Relaxed structures: NbWSe4

In NbWSe4, one Nb atom in 4 was replaced by V, Fe or Sb. All runs used one cell of 24 atoms, in which the atoms and the lattice relaxed.

Sb substituting for Nb in NbWSe4 (P-6m2), 1 in 4, relaxed in rVV10:
{"group": "P-6m2", "cell": {"a": 6.959, "c": 13.066}, "sites": [["Nb", "3k", 0.5062, 0.0125, 0.5], ["Sb", "1b", 0, 0, 0.5], ["Se", "2g", 0, 0, 0.1264], ["Se", "2h", "1/3", "2/3", 0.3732], ["Se", "6n", 0.0004, 0.5002, 0.1263], ["Se", "6n", 0.3552, 0.1776, 0.3632], ["W", "1c", "1/3", "2/3", 0], ["W", "3j", 0.3334, 0.1667, 0]]}
